Relaxed structures: CsNiCl3

In CsNiCl3, a fraction x of the Cs atoms was replaced by Rb. Every composition used one cell of 10 atoms with 2 of these sites, and the atoms and the lattice relaxed.

CsRbNi2Cl6 (P-6m2), spin-polarized, relaxed in r2SCAN (our DFT code):
{"group": "P-6m2", "cell": {"a": 7.114, "c": 5.922}, "sites": [["Cl", "3j", 0.1537, 0.3075, 0], ["Cl", "3k", 0.3089, 0.1544, 0.5], ["Cs", "1d", "1/3", "2/3", 0.5], ["Ni", "2g", 0, 0, 0.2504], ["Rb", "1e", "2/3", "1/3", 0]]}

CsRbNi2Cl6 (P-6m2), spin-polarized, relaxed in PBEsol (VASP):
{"group": "P-6m2", "cell": {"a": 6.993, "c": 5.827}, "sites": [["Cl", "3j", 0.1539, 0.3077, 0], ["Cl", "3k", 0.309, 0.1545, 0.5], ["Cs", "1d", "1/3", "2/3", 0.5], ["Ni", "2g", 0, 0, 0.2505], ["Rb", "1e", "2/3", "1/3", 0]]}

RbNiCl3 (P63/mmc), spin-polarized, relaxed in r2SCAN (our DFT code):
{"group": "P6_3/mmc", "cell": {"a": 6.985, "c": 5.898}, "sites": [["Cl", "6h", 0.1569, 0.3139, 0.25], ["Ni", "2a", 0, 0, 0], ["Rb", "2d", "1/3", "2/3", 0.75]]}
